Relaxed structures from a DFT study of C on Zr's site in ZrO2 (P42/nmc)

They can include metastable forms and reference structures, such as a clean host or a free molecule. Learned potentials proposed many of the starting structures, and made any amorphous part.

A periodic cell (CO40Zr19, charge -2), relaxed in r2SCAN:
60
Lattice="3.6008 7.2017 -5.2272 3.6008 7.2017 5.2272 7.2017 -3.6008 -5.2272" pbc="T T T"
O 9.933 2.857 -8.11
O 8.025 4.537 -7.607
Zr 9.756 4.582 -6.566
Zr 6.272 4.461 -6.54
O 13.668 9.838 -5.554
O 6.331 2.667 -5.55
O 10.13 2.833 -5.537
O 6.241 6.256 -5.491
O 9.771 6.343 -5.443
O 4.464 4.342 -5.071
O 7.991 8.129 -5.087
O 8.25 1.013 -4.956
O 8.116 4.49 -4.991
O 11.807 8.117 -5.001
O 4.59 8.057 -4.581
Zr 4.453 2.529 -4.02
Zr 4.489 6.121 -3.988
Zr 11.726 9.87 -3.954
Zr 8.109 -0.826 -3.925
Zr 8.066 2.743 -3.885
Zr 8.002 6.405 -3.902
Zr 8.098 9.835 -3.918
Zr 11.621 6.316 -3.829
O 6.338 10.241 -3.068
O 6.271 -0.953 -2.899
O 2.705 2.675 -2.939
O 6.22 2.684 -2.938
O 9.907 2.655 -2.935
O 6.257 6.077 -2.927
O 9.783 6.194 -2.858
O 9.913 9.96 -2.925
O 8.164 8.111 -2.577
O 4.491 0.889 -2.399
O 8.032 0.93 -2.357
O 4.391 4.51 -2.429
O 11.673 8.136 -2.386
O 8.167 11.783 -2.426
O 8.063 4.352 -2.295
O 4.613 8.654 -1.691
Zr 6.182 4.516 -1.399
Zr 9.772 8.063 -1.373
Zr 6.311 11.649 -1.415
Zr 2.685 0.881 -1.34
Zr 6.274 0.892 -1.33
Zr 2.655 4.517 -1.273
Zr 9.852 4.477 -1.29
C 5.116 9.088 -0.484
O 6.393 9.715 -0.496
O 2.548 2.685 -0.374
O 6.343 2.688 -0.287
O 10.163 6.302 -0.344
O 6.362 5.955 -0.064
O 4.385 4.408 0.166
O 8.405 4.453 0.321
O 8.328 7.976 0.255
O 5.038 8.095 0.502
Zr 4.564 6.178 1.241
Zr 8.009 6.252 1.286
O 6.301 6.372 2.417
O 4.464 8.118 3.012

A periodic cell (CO40Zr19, charge -3, atomic moments summing to 0.7 μB), relaxed in r2SCAN:
60
Lattice="3.6008 7.2017 -5.2272 3.6008 7.2017 5.2272 7.2017 -3.6008 -5.2272" pbc="T T T"
O 9.847 2.597 -8.005
O 8.229 4.751 -7.301
Zr 10.225 4.676 -6.636
Zr 6.45 4.466 -6.383
O 13.537 9.735 -5.462
O 6.284 2.639 -5.447
O 9.887 2.928 -5.426
O 6.235 6.302 -5.439
O 9.65 6.311 -5.339
O 4.423 4.332 -5.031
O 7.843 8.249 -5.012
O 8.151 0.982 -4.881
O 11.575 8.044 -4.893
O 7.799 4.51 -4.646
Zr 8.172 -1.041 -4.075
Zr 4.469 6.236 -3.953
Zr 4.477 2.562 -3.942
Zr 7.929 6.484 -3.924
Zr 11.757 9.793 -3.928
Zr 8.097 2.71 -3.762
Zr 8.25 9.906 -3.804
Zr 11.464 6.27 -3.747
O 6.333 10.222 -3.164
O 9.987 2.563 -2.878
O 6.23 5.97 -2.869
O 6.453 -0.779 -2.823
O 6.189 2.622 -2.822
O 9.641 6.068 -2.765
O 4.468 7.988 -2.768
O 10.079 10.045 -2.771
O 8.257 8.194 -2.541
O 4.288 4.318 -2.38
O 8.265 11.719 -2.406
O 4.521 0.82 -2.3
O 11.605 7.939 -2.335
O 8.112 1.094 -2.198
O 8.029 4.093 -1.991
Zr 6.425 11.662 -1.466
Zr 2.635 0.903 -1.41
Zr 6.091 4.45 -1.365
Zr 6.351 0.882 -1.277
Zr 9.869 4.423 -1.228
Zr 2.575 4.688 -1.168
Zr 9.78 8.054 -1.227
O 2.344 2.722 -0.571
C 5.018 9.243 -0.584
O 6.258 9.691 -0.591
O 10.08 6.273 -0.271
O 6.273 2.718 -0.129
O 6.409 5.849 0.046
O 0.891 0.766 0.07
O 4.764 8.05 0.123
O 4.276 4.466 0.192
O 8.274 7.969 0.323
O 8.57 4.438 0.587
Zr 4.622 6.236 1.291
Zr 8.097 6.254 1.422
O 6.218 9.562 2.054
O 6.304 6.373 2.453
O 4.384 8.023 2.763

A periodic cell (CO40Zr19, charge -3, atomic moments summing to 0.7 μB), relaxed in r2SCAN:
60
Lattice="3.6008 7.2017 -5.2272 3.6008 7.2017 5.2272 7.2017 -3.6008 -5.2272" pbc="T T T"
O 9.825 2.32 -8.407
O 8.095 4.468 -7.703
Zr 6.323 4.48 -6.51
Zr 9.901 4.669 -6.497
O 9.548 2.756 -5.808
O 13.81 9.79 -5.761
O 6.571 2.742 -5.539
O 6.293 6.283 -5.536
O 9.79 6.479 -5.474
O 4.621 4.361 -5.04
O 8.108 4.611 -5.015
O 11.639 8.137 -4.994
O 7.968 0.822 -4.889
O 7.808 8.179 -4.591
Zr 8.127 2.71 -3.987
Zr 4.447 6.273 -4.015
Zr 8.022 -1.081 -3.949
Zr 8.013 6.277 -3.893
Zr 11.654 6.302 -3.937
Zr 11.535 9.825 -3.863
Zr 4.388 2.65 -3.832
O 9.986 2.958 -3.169
O 6.197 6.043 -2.982
O 6.11 10.245 -2.984
O 6.315 2.778 -2.932
O 9.81 6.374 -2.855
O 9.76 9.805 -2.867
O 6.294 -0.717 -2.791
O 2.6 2.723 -2.818
O 4.178 7.999 -2.628
O 8.181 11.845 -2.461
O 4.445 4.392 -2.369
O 8.094 4.511 -2.382
O 8.208 1.291 -2.252
O 11.593 8.062 -2.331
O 4.521 1.27 -2.037
O 7.766 7.79 -1.94
C 7.861 8.99 -1.744
Zr 6.425 1.051 -1.361
Zr 9.917 4.364 -1.441
Zr 2.645 4.537 -1.389
Zr 6.252 4.56 -1.419
Zr 2.706 0.942 -1.253
Zr 6.399 11.487 -1.274
Zr 9.945 8.051 -1.097
O 2.645 2.77 -0.264
O 6.159 2.801 -0.211
O 9.918 6.141 -0.234
O 6.421 6.09 -0.081
O 6.242 9.913 -0.061
O 0.973 0.856 0.134
O 8.309 4.277 0.188
O 4.282 4.705 0.178
O 4.226 8.133 0.236
O 8.465 8.049 0.604
Zr 4.334 2.93 1.238
Zr 8.134 6.111 1.175
Zr 4.708 6.437 1.293
O 6.467 6.516 2.393
O 4.547 8.166 2.806

A periodic cell (CO40Zr19, charge -4), relaxed in r2SCAN:
60
Lattice="3.6008 7.2017 -5.2272 3.6008 7.2017 5.2272 7.2017 -3.6008 -5.2272" pbc="T T T"
O 9.878 2.64 -8.124
O 10.17 6.029 -8.057
O 8.236 4.523 -7.551
Zr 6.447 4.526 -6.525
Zr 10.079 4.436 -6.403
O 6.243 2.708 -5.554
O 6.473 6.338 -5.601
O 9.352 2.673 -5.541
O 9.799 6.401 -5.498
O 13.339 9.891 -5.494
O 4.581 4.584 -5.083
O 8.004 8.292 -5.05
O 8.031 4.549 -4.866
O 7.837 0.85 -4.819
O 4.649 8.012 -4.778
O 11.334 8.252 -4.766
O 11.251 4.589 -4.647
Zr 4.394 2.699 -4.14
Zr 8.251 -0.899 -3.968
Zr 8.166 6.487 -4.049
Zr 11.725 10.103 -3.98
Zr 8.005 2.72 -3.871
Zr 11.706 6.429 -3.931
Zr 4.773 -0.878 -3.783
Zr 8.24 9.938 -3.823
Zr 4.608 6.236 -3.741
O 6.482 5.887 -3.069
O 9.899 2.574 -2.985
O 6.386 10.155 -2.981
O 6.148 2.555 -2.925
O 9.849 6.11 -2.824
O 10.033 10.008 -2.846
O 8.312 8.141 -2.576
O 4.328 4.164 -2.545
O 8.24 11.75 -2.404
O 4.598 0.6 -2.268
O 8.096 0.95 -2.208
O 8.032 4.124 -2.206
O 11.734 7.842 -2.249
O 4.764 7.807 -2.129
Zr 9.827 4.433 -1.372
Zr 6.117 4.638 -1.409
Zr 6.431 11.737 -1.424
Zr 2.724 0.933 -1.338
Zr 6.323 1.068 -1.252
Zr 2.745 4.664 -1.283
C 4.747 6.627 -1.34
Zr 9.858 7.994 -1.26
O 5.881 6.531 -0.489
O 2.494 2.766 -0.438
O 6.19 2.86 -0.252
O 9.957 6.149 -0.238
O 6.156 10.222 -0.131
O 4.35 4.534 0.209
O 7.92 4.671 0.257
O 8.293 8.008 0.291
Zr 4.581 6.359 1.306
O 6.411 6.221 2.148
O 6.271 9.392 2.172
O 4.478 7.735 3.085

A periodic cell (CO40Zr19, charge -2), relaxed in r2SCAN:
60
Lattice="3.6008 7.2017 -5.2272 3.6008 7.2017 5.2272 7.2017 -3.6008 -5.2272" pbc="T T T"
O 10.093 5.983 -8.053
O 9.88 2.711 -8.022
O 8.13 4.502 -7.519
Zr 6.276 4.484 -6.585
Zr 9.862 4.576 -6.349
O 6.537 6.266 -5.678
O 6.385 2.7 -5.572
O 9.828 6.46 -5.47
O 9.866 2.701 -5.42
O 13.523 9.896 -5.389
O 4.571 4.474 -5.054
O 8.103 0.939 -4.98
O 8.029 8.235 -5.048
O 11.579 8.248 -4.999
O 8.245 4.524 -4.894
O 4.799 8.026 -4.631
Zr 8.193 -0.824 -3.965
Zr 4.291 2.601 -4.048
Zr 11.675 6.428 -3.987
Zr 8.11 6.458 -3.977
Zr 7.991 2.755 -3.899
Zr 4.432 6.188 -3.896
Zr 8.094 9.953 -3.909
Zr 11.713 10.01 -3.903
Zr 4.685 -0.912 -3.817
O 6.34 5.826 -3.217
O 6.162 2.692 -2.919
O 9.905 10.002 -2.92
O 6.316 10.125 -2.926
O 9.788 2.615 -2.836
O 9.884 6.137 -2.821
O 8.216 8.073 -2.55
O 4.211 4.175 -2.504
O 4.554 0.732 -2.355
O 7.997 0.888 -2.373
O 11.685 8.031 -2.404
O 8.089 11.771 -2.37
O 8.001 4.273 -2.246
O 4.707 7.778 -1.902
Zr 6.021 4.532 -1.505
C 5.209 6.673 -1.457
Zr 2.694 0.9 -1.293
Zr 6.275 1.084 -1.284
Zr 9.757 4.45 -1.318
Zr 9.799 8.026 -1.327
Zr 6.261 11.667 -1.338
Zr 2.607 4.61 -1.242
O 6.139 6.631 -0.57
O 2.624 2.752 -0.332
O 6.221 2.821 -0.282
O 10.063 6.212 -0.24
O 6.202 10.066 -0.126
O 4.478 4.567 0.201
O 8.121 4.573 0.291
O 8.363 8.011 0.296
O 4.109 8.166 0.575
Zr 4.402 6.347 1.419
O 6.344 6.214 2.082
O 6.152 9.456 2.274
O 4.444 7.68 3.199

A periodic cell (CO40Zr19, charge -3, atomic moments summing to 0.7 μB), relaxed in r2SCAN:
60
Lattice="3.6008 7.2017 -5.2272 3.6008 7.2017 5.2272 7.2017 -3.6008 -5.2272" pbc="T T T"
O 10.127 6.017 -8.069
O 9.865 2.714 -8.024
O 8.172 4.528 -7.525
Zr 6.363 4.501 -6.539
Zr 9.963 4.513 -6.384
O 6.501 6.303 -5.642
O 6.314 2.696 -5.55
O 9.809 6.429 -5.495
O 9.624 2.695 -5.397
O 13.466 9.892 -5.398
O 8.018 8.254 -5.054
O 4.581 4.53 -5.048
O 8.007 0.894 -4.933
O 8.145 4.535 -4.894
O 11.47 8.25 -4.904
O 11.277 4.569 -4.674
O 4.723 8.022 -4.714
Zr 4.35 2.645 -4.095
Zr 8.225 -0.861 -3.966
Zr 11.691 6.424 -3.971
Zr 8.125 6.464 -4.013
Zr 8.023 2.738 -3.875
Zr 8.175 9.928 -3.863
Zr 11.727 10.045 -3.932
Zr 4.728 -0.896 -3.811
Zr 4.495 6.229 -3.812
O 6.386 5.839 -3.15
O 6.359 10.156 -2.969
O 6.155 2.644 -2.914
O 9.862 2.606 -2.875
O 9.973 9.996 -2.878
O 9.865 6.121 -2.833
O 8.264 8.108 -2.567
O 4.241 4.16 -2.509
O 8.175 11.758 -2.375
O 4.584 0.673 -2.327
O 8.054 0.923 -2.305
O 11.718 7.945 -2.348
O 8.016 4.191 -2.22
O 4.758 7.844 -2.037
Zr 6.047 4.571 -1.469
C 4.913 6.674 -1.37
Zr 6.363 11.705 -1.376
Zr 2.71 0.909 -1.338
Zr 6.303 1.076 -1.276
Zr 9.794 4.431 -1.336
Zr 9.831 8.009 -1.3
Zr 2.657 4.632 -1.231
O 5.975 6.551 -0.529
O 2.549 2.743 -0.402
O 6.198 2.84 -0.266
O 10.011 6.187 -0.244
O 6.188 10.137 -0.144
O 4.397 4.536 0.211
O 8.044 4.601 0.28
O 8.325 8.006 0.28
Zr 4.503 6.346 1.34
O 6.374 6.233 2.111
O 6.211 9.406 2.195
O 4.46 7.724 3.13

A periodic cell (CO40Zr19, charge -1, atomic moments summing to 0.7 μB), relaxed in r2SCAN:
60
Lattice="3.6008 7.2017 -5.2272 3.6008 7.2017 5.2272 7.2017 -3.6008 -5.2272" pbc="T T T"
O 9.863 2.502 -8.139
O 8.059 4.461 -7.582
Zr 6.261 4.545 -6.545
Zr 9.925 4.61 -6.492
O 9.825 2.732 -5.52
O 6.301 2.796 -5.498
O 6.295 6.309 -5.471
O 13.503 10.012 -5.458
O 9.876 6.406 -5.428
O 4.404 4.547 -4.983
O 11.851 8.086 -4.973
O 8.02 0.922 -4.93
O 8.097 4.561 -4.943
O 8.058 8.117 -4.897
Zr 8.178 10.009 -4.071
Zr 8.136 2.749 -3.96
Zr 7.959 -0.955 -3.869
Zr 4.577 2.708 -3.925
Zr 7.963 6.323 -3.894
Zr 4.474 6.395 -3.897
Zr 11.678 9.907 -3.903
Zr 11.513 6.346 -3.85
O 6.358 9.468 -3.09
O 6.403 2.549 -2.899
O 6.218 6.109 -2.892
O 9.893 9.764 -2.873
O 6.193 -0.81 -2.798
O 9.898 2.667 -2.842
O 9.727 6.423 -2.768
O 4.235 8.091 -2.544
O 8.1 11.686 -2.434
O 8.212 0.661 -2.32
O 4.465 1.01 -2.258
O 4.515 4.305 -2.325
O 8.087 4.479 -2.339
O 11.673 7.98 -2.303
O 7.888 8.097 -2.105
C 7.098 9.16 -2.009
Zr 6.308 0.936 -1.355
Zr 2.705 4.56 -1.353
Zr 2.653 0.935 -1.291
Zr 9.854 4.551 -1.313
Zr 6.286 4.685 -1.254
Zr 6.351 11.885 -1.29
Zr 9.902 8.103 -1.177
O 6.796 9.766 -0.885
O 2.72 2.762 -0.385
O 6.313 2.739 -0.258
O 9.997 6.237 -0.188
O 6.3 6.313 -0.077
O 0.991 0.902 0.195
O 4.46 4.619 0.193
O 8.1 4.524 0.279
O 4.282 8.191 0.287
O 8.447 8.076 0.446
Zr 4.556 6.438 1.217
Zr 7.987 6.336 1.312
O 6.259 9.832 1.994
O 6.251 6.388 2.453
O 4.427 8.2 2.857

A periodic cell (CO40Zr19, charge +1, atomic moments summing to 0.8 μB), relaxed in r2SCAN:
60
Lattice="3.6008 7.2017 -5.2272 3.6008 7.2017 5.2272 7.2017 -3.6008 -5.2272" pbc="T T T"
O 9.991 6.027 -8.059
O 10.047 2.889 -8.031
O 8.039 4.398 -7.596
Zr 6.294 4.461 -6.574
Zr 9.865 4.515 -6.427
O 6.272 6.23 -5.533
O 9.836 2.639 -5.422
O 6.325 2.769 -5.443
O 9.825 6.37 -5.441
O 13.46 9.871 -5.436
O 7.973 0.906 -5.035
O 8.196 4.513 -4.993
O 11.821 8.01 -5.002
O 7.969 8.134 -4.914
Zr 8.105 -0.922 -4.003
Zr 4.531 2.606 -3.96
Zr 4.494 6.135 -4.011
Zr 8.133 9.991 -4.005
Zr 8.105 2.681 -3.91
Zr 7.987 6.295 -3.95
Zr 11.519 6.297 -3.876
Zr 11.725 9.856 -3.9
O 6.238 5.954 -2.964
O 9.909 2.625 -2.824
O 6.289 2.748 -2.846
O 9.706 6.624 -2.82
O 9.824 9.692 -2.839
O 8.001 0.939 -2.389
O 4.396 4.356 -2.45
O 8.164 4.459 -2.378
O 11.794 8.131 -2.406
O 8.2 11.755 -2.432
O 4.572 0.841 -2.333
O 7.447 8.296 -2.273
O 5.17 8.375 -2.245
C 6.326 8.719 -1.771
Zr 6.298 11.707 -1.457
Zr 2.684 0.865 -1.381
Zr 6.276 4.467 -1.439
Zr 6.32 0.92 -1.261
Zr 2.714 4.563 -1.323
Zr 9.851 4.428 -1.217
Zr 9.929 8.108 -1.212
O 6.375 9.606 -0.813
O 2.654 2.716 -0.498
O 6.346 2.663 -0.211
O 9.995 6.215 -0.244
O 6.36 6.284 -0.211
O 4.632 4.576 0.14
O 7.919 11.581 0.151
O 0.966 0.817 0.334
O 8.066 4.482 0.269
O 8.387 8.024 0.301
O 4.22 8.116 0.32
Zr 8.166 6.275 1.319
Zr 4.494 6.357 1.292
O 2.709 3.306 1.944
O 6.251 9.648 2.008
O 6.314 6.402 2.297
O 4.386 8.157 2.912

A periodic cell (CO96Zr47), relaxed in r2SCAN:
144
Lattice="0 -7.2017 10.4544 7.2017 -10.8025 0 7.2017 10.8025 0" pbc="T T T"
O 8.072 -6.254 0.21
O 4.471 -2.752 0.222
O 4.5 4.545 0.207
O 8.104 8.041 0.22
O 4.525 -6.344 0.267
O 8.063 -2.674 0.292
O 11.703 -2.677 0.287
O 4.422 0.89 0.341
O 8.046 0.903 0.258
O 11.732 0.9 0.261
O 8.057 4.459 0.264
O 0.943 0.884 0.351
Zr 8.126 -8.044 1.238
Zr 0.958 -0.993 1.242
Zr 4.414 -0.984 1.249
Zr 4.466 2.757 1.233
Zr 4.494 -4.537 1.285
Zr 8.081 -4.479 1.296
Zr 11.705 -4.486 1.293
Zr 8.013 -0.869 1.344
Zr 11.764 -0.874 1.343
Zr 8.062 2.675 1.33
Zr 11.732 2.673 1.334
Zr 8.105 6.26 1.293
O 9.899 -7.5 2.053
O 2.701 -4.648 2.303
O 6.275 -4.472 2.335
O 2.685 -1.161 2.262
O 9.889 -0.881 2.27
O 6.118 -0.608 2.348
O 9.893 2.686 2.308
O 6.311 6.338 2.323
O 6.393 -8.269 2.381
O 9.892 -4.443 2.362
O 13.664 -0.636 2.363
O 6.197 2.549 2.37
O 4.539 -6.4 2.875
O 8.021 -6.211 2.859
O 0.877 -2.759 2.871
O 4.519 -2.734 2.867
O 8.037 -2.59 2.881
O 11.744 -2.587 2.881
O 8.1 0.895 2.883
O 11.688 0.892 2.885
O 8.053 4.421 2.872
O 4.565 4.606 2.864
O 3.842 1.16 3.045
O 8.764 -9.625 3.052
C 2.706 1.527 3.554
Zr 9.894 -6.255 3.831
Zr 2.698 -6.283 3.927
Zr 6.3 -6.343 3.9
Zr 13.52 -2.786 3.943
Zr 9.89 -2.673 3.906
Zr 2.7 -2.598 3.922
Zr 9.892 0.895 3.871
Zr 6.288 4.471 3.898
Zr 6.284 -9.927 4.019
Zr 6.273 -2.801 3.958
Zr 6.295 0.873 4.009
O 9.918 -8.41 4.542
O 6.191 -11.784 4.921
O 2.702 -4.457 4.913
O 9.895 -4.485 4.914
O 6.415 -0.982 4.901
O 9.886 -0.876 4.931
O 9.894 2.661 4.937
O 6.27 -8.052 4.997
O 6.377 -4.601 4.976
O 13.412 -4.586 4.97
O 6.311 2.753 4.986
O 2.698 -1.028 5.144
O 4.583 -9.908 5.467
O 8.286 -6.412 5.466
O 11.511 -6.405 5.471
O 4.417 -6.304 5.495
O 8.142 -2.761 5.503
O 11.638 -2.753 5.504
O 0.773 -2.749 5.482
O 4.62 -2.748 5.484
O 8.001 0.9 5.468
O 8.164 4.503 5.493
O 7.812 -9.961 5.572
O 4.783 0.833 5.573
Zr 8.143 -11.739 6.507
Zr 8.014 -8.18 6.542
Zr 11.763 -8.182 6.528
Zr 4.478 -8.112 6.521
Zr 8.113 -4.579 6.498
Zr 11.669 -4.575 6.495
Zr 0.887 -4.517 6.547
Zr 4.484 -4.52 6.544
Zr 4.425 -0.934 6.516
Zr 8.061 -0.943 6.506
Zr 11.721 -0.948 6.515
Zr 8.098 2.695 6.519
O 9.892 -8.19 7.383
O 2.688 -8.126 7.542
O 2.687 -4.565 7.53
O 9.891 -0.914 7.53
O 6.303 -11.757 7.562
O 6.26 -8.122 7.603
O 9.893 -4.561 7.557
O 6.311 -4.543 7.561
O 13.469 -4.544 7.561
O 6.281 -0.957 7.557
O 6.312 2.676 7.592
O 9.884 -11.703 7.665
O 8.105 -13.556 8.082
O 4.492 -9.934 8.073
O 8.087 -9.898 8.136
O 8.085 -6.356 8.1
O 11.699 -6.361 8.104
O 0.878 -6.329 8.135
O 4.496 -6.324 8.133
O 4.468 -2.751 8.082
O 8.1 -2.731 8.099
O 11.683 -2.724 8.101
O 4.486 0.885 8.132
O 8.089 0.862 8.071
Zr 6.291 -13.504 9.117
Zr 2.688 -9.972 9.086
Zr 6.284 -9.915 9.135
Zr 2.688 -6.319 9.137
Zr 9.894 -6.29 9.12
Zr 2.684 -2.656 9.148
Zr 6.288 -2.705 9.107
Zr 9.891 -2.735 9.122
Zr 6.298 0.876 9.125
Zr 9.89 -9.892 9.159
Zr 6.298 -6.314 9.16
Zr 13.484 -6.318 9.168
O 2.684 -8.148 10.126
O 9.884 -8.078 10.113
O 2.68 -4.501 10.097
O 6.339 -15.309 10.187
O 6.28 -11.712 10.173
O 9.886 -11.678 10.23
O 6.261 -8.124 10.198
O 13.515 -8.133 10.198
O 6.232 -4.504 10.181
O 9.891 -4.527 10.17
O 9.893 -0.952 10.153
O 6.288 -0.912 10.165

A periodic cell (CO96Zr47, charge +2), relaxed in r2SCAN:
144
Lattice="0 -7.2017 10.4544 7.2017 -10.8025 0 7.2017 10.8025 0" pbc="T T T"
O 8.096 -6.224 0.172
O 4.483 -2.712 0.226
O 8.057 -2.657 0.201
O 8.08 0.909 0.22
O 11.735 0.897 0.222
O 4.449 4.529 0.198
O 8.069 4.467 0.25
O 8.09 8.022 0.198
O 4.543 -6.333 0.251
O 11.74 -2.664 0.261
O 4.379 0.908 0.443
O 1.008 0.902 0.597
Zr 11.721 -4.479 1.238
Zr 8.119 -7.96 1.253
Zr 4.511 -4.516 1.257
Zr 8.074 -4.451 1.253
Zr 0.909 -1.032 1.267
Zr 4.445 -0.962 1.32
Zr 8.057 -0.871 1.288
Zr 11.718 -0.882 1.298
Zr 8.061 2.671 1.307
Zr 11.709 2.675 1.302
Zr 4.44 2.79 1.291
Zr 8.087 6.256 1.295
O 9.866 -7.895 2.295
O 9.905 -4.555 2.302
O 6.288 -4.487 2.302
O 2.709 -4.444 2.339
O 2.657 -1.11 2.302
O 9.889 -0.934 2.283
O 6.253 -0.75 2.345
O 6.24 2.562 2.345
O 9.887 2.747 2.303
O 6.286 6.303 2.31
O 6.358 -8.237 2.389
O 13.554 -0.752 2.397
O 8.038 -6.246 2.81
O 0.839 -2.749 2.831
O 4.559 -2.701 2.832
O 8.088 -2.692 2.822
O 8.147 0.908 2.836
O 11.621 0.911 2.821
O 4.557 4.52 2.812
O 4.521 -6.338 2.863
O 11.723 -2.658 2.851
O 8.086 4.504 2.873
O 4.285 0.859 3.264
Zr 9.912 -6.26 3.77
Zr 2.718 -2.708 3.795
Zr 2.703 -6.3 3.931
Zr 6.291 -6.338 3.885
Zr 6.324 -2.749 3.885
Zr 9.899 -2.685 3.894
Zr 13.482 -2.668 3.885
Zr 9.872 0.913 3.901
Zr 6.302 4.545 3.896
Zr 6.107 -9.897 3.996
O 8.158 -9.891 3.982
Zr 6.401 0.903 3.993
C 3.485 0.871 4.302
O 10.385 -8.792 4.828
O 3.16 -0.271 4.833
O 2.715 -4.485 4.9
O 6.38 -4.547 4.934
O 9.916 -4.5 4.872
O 13.563 -4.458 4.946
O 6.453 -1.007 4.92
O 9.925 -0.888 4.927
O 9.932 2.698 4.944
O 6.431 2.812 4.938
O 6.26 -11.754 5.029
O 6.256 -8.042 5.034
O 8.03 -9.897 5.446
O 8.351 -6.447 5.405
O 11.607 -6.361 5.413
O 1.139 -2.556 5.413
O 4.426 -2.648 5.422
O 8.122 0.91 5.444
O 4.517 -9.9 5.484
O 4.453 -6.264 5.51
O 8.194 -2.742 5.477
O 11.661 -2.733 5.471
O 8.202 4.547 5.555
O 5.255 0.889 5.806
Zr 4.447 -8.061 6.542
Zr 11.786 -8.126 6.537
Zr 8.122 -4.538 6.479
Zr 11.695 -4.547 6.489
Zr 0.933 -4.435 6.5
Zr 4.47 -4.446 6.507
Zr 8.094 -0.916 6.486
Zr 11.663 -0.942 6.521
Zr 8.097 2.72 6.53
Zr 8.003 -11.735 6.61
Zr 8.004 -8.061 6.607
Zr 4.583 -0.888 6.556
O 9.897 -8.11 7.45
O 9.897 -11.716 7.458
O 9.907 -4.594 7.516
O 6.294 -4.545 7.516
O 13.504 -4.503 7.527
O 2.702 -4.418 7.54
O 6.242 -11.719 7.612
O 2.675 -8.104 7.569
O 6.242 -8.094 7.621
O 6.363 -0.972 7.601
O 9.874 -0.933 7.556
O 6.343 2.751 7.62
O 8.06 -13.464 8.035
O 8.053 -9.902 8.004
O 4.464 -9.914 8.078
O 8.065 -6.351 8.06
O 11.72 -6.329 8.065
O 8.118 -2.81 8.076
O 4.522 -2.682 8.056
O 11.671 -2.74 8.076
O 4.489 0.885 8.142
O 8.087 0.89 8.052
O 4.458 -6.293 8.173
O 0.917 -6.249 8.227
Zr 6.261 -13.513 9.132
Zr 2.671 -9.938 9.105
Zr 6.236 -9.878 9.15
Zr 9.869 -9.865 9.087
Zr 9.908 -6.294 9.091
Zr 13.476 -6.303 9.141
Zr 2.704 -2.661 9.079
Zr 6.319 -2.713 9.112
Zr 9.89 -2.727 9.127
Zr 6.315 0.898 9.141
Zr 2.692 -6.307 9.236
Zr 6.281 -6.285 9.15
O 9.898 -11.644 10.112
O 9.905 -8.087 10.115
O 2.653 -4.451 10.143
O 6.362 -15.306 10.182
O 6.27 -11.692 10.169
O 2.653 -8.147 10.166
O 6.231 -8.08 10.196
O 13.572 -8.101 10.201
O 6.235 -4.505 10.173
O 9.926 -4.524 10.152
O 6.272 -0.92 10.169
O 9.912 -0.948 10.17
